Relaxed structures: KPrTe2

Films of KPrTe2 with (11-20) faces were cut to different thicknesses. Each has the bulk's composition, and bare surfaces. The in-plane lattice was held at the bulk's, and all atoms relaxed.

KPrTe2 (R-3m), spin-polarized, relaxed in PBEsol:
{"group": "R-3m", "cell": {"a": 4.56, "c": 24.21}, "sites": [["K", "3a", 0, 0, 0], ["Pr", "3b", 0, 0, 0.5], ["Te", "6c", 0, 0, 0.238]]}

KPrTe2 (R-3m), spin-polarized, relaxed in r2SCAN:
{"group": "R-3m", "cell": {"a": 4.634, "c": 24.63}, "sites": [["K", "3a", 0, 0, 0], ["Pr", "3b", 0, 0, 0.5], ["Te", "6c", 0, 0, 0.2386]]}

The (11-20) surface of KPrTe2 (R-3m), 4.6 Å film, spin-polarized, relaxed in PBEsol:
8
Lattice="8.4885 -0.0001 0 -2.4491 7.5082 0 0 0 15.2798" pbc="T T F"
Te 1.805 1.662 6.377
Te 4.235 5.846 6.377
K -1.225 3.754 6.455
Pr 4.244 0 7.142
Pr 3.02 3.754 8.138
K 0 0 8.824
Te 5.459 2.092 8.903
Te 0.58 5.416 8.903
